Relaxed structures: In3GaO6

In In3GaO6, one Ga atom in 4 (site 2 of 2) was replaced by Zn or Ge. All runs used one cell of 40 atoms, in which the atoms and the lattice relaxed.

In3GaO6 (R-3), relaxed in r2SCAN (our DFT code):
{"group": "R-3", "cell": {"a": 8.94, "c": 10.577}, "sites": [["Ga", "3a", 0, 0, 0], ["Ga", "3b", 0, 0, 0.5], ["In", "18f", 0.0425, 0.2667, 0.2067], ["O", "18f", 0.0241, 0.2036, 0.4026], ["O", "18f", 0.0267, 0.185, 0.883]]}

In3GaO6 (R-3), relaxed in vdW-DF2 (VASP):
{"group": "R-3", "cell": {"a": 9.212, "c": 10.959}, "sites": [["Ga", "3a", 0, 0, 0], ["Ga", "3b", 0, 0, 0.5], ["In", "18f", 0.0414, 0.2651, 0.2087], ["O", "18f", 0.0256, 0.205, 0.4035], ["O", "18f", 0.0264, 0.1846, 0.8823]]}

In3GaO6 (R-3), relaxed in BLYP+U (our DFT code):
{"group": "R-3", "cell": {"a": 9.142, "c": 10.881}, "sites": [["Ga", "3a", 0, 0, 0], ["Ga", "3b", 0, 0, 0.5], ["In", "18f", 0.0417, 0.2654, 0.2084], ["O", "18f", 0.0267, 0.2053, 0.4036], ["O", "18f", 0.0268, 0.1845, 0.8823]]}

In3GaO6 (R-3), relaxed in r2SCAN+D3(BJ)-ATM (our DFT code):
{"group": "R-3", "cell": {"a": 8.925, "c": 10.552}, "sites": [["Ga", "3a", 0, 0, 0], ["Ga", "3b", 0, 0, 0.5], ["In", "18f", 0.0426, 0.2668, 0.2065], ["O", "18f", 0.0238, 0.2034, 0.4025], ["O", "18f", 0.0267, 0.1851, 0.8831]]}

In3GaO6 (R-3), relaxed in HSE06 (our DFT code):
{"group": "R-3", "cell": {"a": 8.927, "c": 10.567}, "sites": [["Ga", "3a", 0, 0, 0], ["Ga", "3b", 0, 0, 0.5], ["In", "18f", 0.0424, 0.2666, 0.2069], ["O", "18f", 0.0248, 0.2044, 0.4028], ["O", "18f", 0.0266, 0.185, 0.8825]]}

In3GaO6 (R-3), relaxed in HISS (our DFT code):
{"group": "R-3", "cell": {"a": 8.874, "c": 10.476}, "sites": [["Ga", "3a", 0, 0, 0], ["Ga", "3b", 0, 0, 0.5], ["In", "18f", 0.0422, 0.2667, 0.2066], ["O", "18f", 0.0246, 0.2042, 0.4025], ["O", "18f", 0.0263, 0.1849, 0.8824]]}

In3GaO6 (R-3), relaxed in LDA (CP2K):
{"group": "R-3", "cell": {"a": 8.901, "c": 10.565}, "sites": [["Ga", "3a", 0, 0, 0], ["Ga", "3b", 0, 0, 0.5], ["In", "18f", 0.0423, 0.2661, 0.2075], ["O", "18f", 0.0243, 0.2044, 0.4035], ["O", "18f", 0.0272, 0.185, 0.8828]]}

Zn substituting for Ga (site 2 of 2) in In3GaO6 (R-3), 1 in 4, spin-polarized, relaxed in r2SCAN (our DFT code):
{"group": "R-3", "cell": {"a": 8.96, "c": 21.167}, "sites": [["Ga", "3b", 0, 0, 0.5], ["Ga", "6c", 0, 0, 0.2495], ["In", "18f", 0.0422, 0.2659, 0.6471], ["In", "18f", 0.0424, 0.2677, 0.1468], ["O", "18f", 0.0232, 0.2026, 0.5487], ["O", "18f", 0.0255, 0.2114, 0.0489], ["O", "18f", 0.0264, 0.1844, 0.8093], ["O", "18f", 0.0278, 0.1852, 0.3077], ["Zn", "3a", 0, 0, 0]]}

Zn substituting for Ga (site 2 of 2) in In3GaO6 (R-3), 1 in 4, spin-polarized, relaxed in PBEsol (VASP):
{"group": "R-3", "cell": {"a": 8.972, "c": 21.241}, "sites": [["Ga", "3b", 0, 0, 0.5], ["Ga", "6c", 0, 0, 0.2495], ["In", "18f", 0.0421, 0.2657, 0.6469], ["In", "18f", 0.0424, 0.2674, 0.1465], ["O", "18f", 0.0231, 0.2032, 0.5484], ["O", "18f", 0.0259, 0.2119, 0.0487], ["O", "18f", 0.0267, 0.1845, 0.8095], ["O", "18f", 0.0281, 0.1853, 0.3078], ["Zn", "3a", 0, 0, 0]]}

Zn substituting for Ga (site 2 of 2) in In3GaO6 (R-3), 1 in 4, spin-polarized, relaxed in vdW-DF2 (VASP):
{"group": "R-3", "cell": {"a": 9.241, "c": 21.909}, "sites": [["Ga", "3b", 0, 0, 0.5], ["Ga", "6c", 0, 0, 0.2493], ["In", "18f", 0.041, 0.2643, 0.6463], ["In", "18f", 0.0412, 0.2662, 0.1458], ["O", "18f", 0.0239, 0.2036, 0.5482], ["O", "18f", 0.026, 0.1838, 0.8099], ["O", "18f", 0.0272, 0.2142, 0.0486], ["O", "18f", 0.0279, 0.1848, 0.3079], ["Zn", "3a", 0, 0, 0]]}

Zn substituting for Ga (site 2 of 2) in In3GaO6 (R-3), 1 in 4, spin-polarized, relaxed in BLYP+U (our DFT code):
{"group": "R-3", "cell": {"a": 9.183, "c": 21.74}, "sites": [["Ga", "3b", 0, 0, 0.5], ["Ga", "6c", 0, 0, 0.2489], ["In", "18f", 0.0412, 0.2642, 0.6468], ["In", "18f", 0.0414, 0.267, 0.1459], ["O", "18f", 0.0242, 0.2034, 0.5481], ["O", "18f", 0.0261, 0.1835, 0.8104], ["O", "18f", 0.0288, 0.2177, 0.0485], ["O", "18f", 0.0288, 0.1848, 0.3074], ["Zn", "3a", 0, 0, 0]]}

Zn substituting for Ga (site 2 of 2) in In3GaO6 (R-3), 1 in 4, spin-polarized, relaxed in r2SCAN+D3(BJ)-ATM (our DFT code):
{"group": "R-3", "cell": {"a": 8.945, "c": 21.118}, "sites": [["Ga", "3b", 0, 0, 0.5], ["Ga", "6c", 0, 0, 0.2496], ["In", "18f", 0.0423, 0.266, 0.6471], ["In", "18f", 0.0425, 0.2677, 0.1469], ["O", "18f", 0.0229, 0.2025, 0.5487], ["O", "18f", 0.0252, 0.2109, 0.049], ["O", "18f", 0.0265, 0.1845, 0.8092], ["O", "18f", 0.0277, 0.1853, 0.3077], ["Zn", "3a", 0, 0, 0]]}

Zn substituting for Ga (site 2 of 2) in In3GaO6 (R-3), 1 in 4, spin-polarized, relaxed in LDA (CP2K):
{"group": "R-3", "cell": {"a": 8.919, "c": 21.125}, "sites": [["Ga", "3b", 0, 0, 0.5], ["Ga", "6c", 0, 0, 0.2497], ["In", "18f", 0.042, 0.2657, 0.6466], ["In", "18f", 0.0422, 0.2668, 0.1464], ["O", "18f", 0.0234, 0.2036, 0.5482], ["O", "18f", 0.0258, 0.211, 0.0484], ["O", "18f", 0.0269, 0.1845, 0.8093], ["O", "18f", 0.0281, 0.1851, 0.308], ["Zn", "3a", 0, 0, 0]]}

Ge substituting for Ga (site 2 of 2) in In3GaO6 (R-3), 1 in 4, relaxed in r2SCAN (our DFT code):
{"group": "R-3", "cell": {"a": 8.948, "c": 21.289}, "sites": [["Ga", "3b", 0, 0, 0.5], ["Ga", "6c", 0, 0, 0.2511], ["Ge", "3a", 0, 0, 0], ["In", "18f", 0.041, 0.2656, 0.6455], ["In", "18f", 0.0419, 0.2645, 0.1471], ["O", "18f", 0.0242, 0.1939, 0.048], ["O", "18f", 0.0243, 0.1845, 0.3098], ["O", "18f", 0.0272, 0.186, 0.8068], ["O", "18f", 0.0284, 0.206, 0.5484]]}

Ge substituting for Ga (site 2 of 2) in In3GaO6 (R-3), 1 in 4, relaxed in PBEsol (VASP):
{"group": "R-3", "cell": {"a": 8.957, "c": 21.378}, "sites": [["Ga", "3b", 0, 0, 0.5], ["Ga", "6c", 0, 0, 0.2511], ["Ge", "3a", 0, 0, 0], ["In", "18f", 0.041, 0.2654, 0.6452], ["In", "18f", 0.0419, 0.2643, 0.1469], ["O", "18f", 0.0241, 0.1949, 0.0479], ["O", "18f", 0.0245, 0.1845, 0.3099], ["O", "18f", 0.0275, 0.1861, 0.807], ["O", "18f", 0.0283, 0.2066, 0.5482]]}

Ge substituting for Ga (site 2 of 2) in In3GaO6 (R-3), 1 in 4, relaxed in vdW-DF2 (VASP):
{"group": "R-3", "cell": {"a": 9.223, "c": 22.074}, "sites": [["Ga", "3b", 0, 0, 0.5], ["Ga", "6c", 0, 0, 0.2511], ["Ge", "3a", 0, 0, 0], ["In", "18f", 0.0397, 0.2636, 0.6444], ["In", "18f", 0.0409, 0.263, 0.1462], ["O", "18f", 0.0238, 0.184, 0.3101], ["O", "18f", 0.0265, 0.1964, 0.0478], ["O", "18f", 0.0269, 0.1855, 0.8073], ["O", "18f", 0.0297, 0.2071, 0.548]]}

Ge substituting for Ga (site 2 of 2) in In3GaO6 (R-3), 1 in 4, relaxed in BLYP+U (our DFT code):
{"group": "R-3", "cell": {"a": 9.15, "c": 21.93}, "sites": [["Ga", "3b", 0, 0, 0.5], ["Ga", "6c", 0, 0, 0.2511], ["Ge", "3a", 0, 0, 0], ["In", "18f", 0.0401, 0.2641, 0.6444], ["In", "18f", 0.0412, 0.2632, 0.1463], ["O", "18f", 0.024, 0.184, 0.3102], ["O", "18f", 0.0273, 0.1855, 0.8072], ["O", "18f", 0.028, 0.1961, 0.0477], ["O", "18f", 0.0307, 0.2073, 0.5479]]}

Ge substituting for Ga (site 2 of 2) in In3GaO6 (R-3), 1 in 4, relaxed in r2SCAN+D3(BJ)-ATM (our DFT code):
{"group": "R-3", "cell": {"a": 8.934, "c": 21.235}, "sites": [["Ga", "3b", 0, 0, 0.5], ["Ga", "6c", 0, 0, 0.2511], ["Ge", "3a", 0, 0, 0], ["In", "18f", 0.0411, 0.2657, 0.6456], ["In", "18f", 0.042, 0.2646, 0.1471], ["O", "18f", 0.0237, 0.1937, 0.0481], ["O", "18f", 0.0243, 0.1845, 0.3097], ["O", "18f", 0.0272, 0.1861, 0.8068], ["O", "18f", 0.028, 0.2058, 0.5484]]}

Ge substituting for Ga (site 2 of 2) in In3GaO6 (R-3), 1 in 4, relaxed in LDA (CP2K):
{"group": "R-3", "cell": {"a": 8.904, "c": 21.251}, "sites": [["Ga", "3b", 0, 0, 0.5], ["Ga", "6c", 0, 0, 0.2513], ["Ge", "3a", 0, 0, 0], ["In", "18f", 0.041, 0.2655, 0.6451], ["In", "18f", 0.0417, 0.2637, 0.1467], ["O", "18f", 0.0243, 0.1942, 0.0476], ["O", "18f", 0.0246, 0.1844, 0.31], ["O", "18f", 0.0277, 0.1861, 0.8068], ["O", "18f", 0.0283, 0.2068, 0.5479]]}
